La6SbTe3S2 (C2/m)

The starting structure is a calculated one from the Alexandria database (agm004640235).

How was it computed?
r2SCAN: meta-GGA DFT (our DFT code), gave the structure
HSE06: hybrid DFT (our DFT code), at the r2SCAN geometry
PBEsol: plane-wave DFT (our DFT code), relaxed for itself

Computing times, on virtual CPUs of a shared Intel Xeon server
Method | k-points | One run
r2SCAN (our DFT code) | 5×5×5 | 2.8 min on 2 CPUs
r2SCAN (VASP) | 5×5×5 | not given
PBEsol (our DFT code) | 5×5×5 | 3 min on 1 CPU
r2SCAN+SOC (our DFT code) | 5×5×5 | 3.5 min on 4 CPUs
HSE06 (our DFT code) | 5×5×5 | 2.5 min on 8 CPUs
One run is the wall time to compute the 12-atom cell from scratch, at fixed geometry with those k-points, plus any analysis of its bands, orbitals and charges, which differs between methods.

The formation energy's elemental references include the S8 molecule. HSE06 tends to make a metal's bands too wide and its moments too large, so a GGA is often nearer to measurement. The density of states is a broadened average over interpolated bands, and can be 20% or more from the value at the Fermi level itself.

Where are the atoms?
data_La6SbTe3S2
_symmetry_space_group_name_H-M 'C2/m'
_symmetry_Int_Tables_number 12
_cell_length_a 7.662
_cell_length_b 13.265
_cell_length_c 7.851
_cell_angle_alpha 90
_cell_angle_beta 109.05
_cell_angle_gamma 90
loop_
_atom_site_label
_atom_site_fract_x
_atom_site_fract_y
_atom_site_fract_z
S1 0 0.3322 0
Sb1 0 0 0
Te1 0 0.5 0.5
Te2 0 0.1611 0.5
La1 0.7231 0 0.2184
La2 0.249 0.1743 0.2225

What is known of its stability?
At 0 K, PBEsol finds no imaginary vibration at the zone centre.

What does the calculation predict?
Property | Method and value
Formation energy (eV/atom) | r2SCAN gives −1.981, PBEsol gives −1.748
Volume per atom (Å³) | r2SCAN gives 31.43, PBEsol gives 29.95
Bulk modulus (GPa) | PBEsol gives 67
Density of states within 0.4 eV of E_F (states/eV per atom) | r2SCAN gives 0.52, HSE06 gives 0.40, PBEsol gives 0.54
Shear modulus (GPa) | PBEsol gives 33
Debye temperature from elasticity (K) | PBEsol gives 240

It has no band gap in r2SCAN, and the states at the Fermi level are mainly La d. It has none in HSE06 either.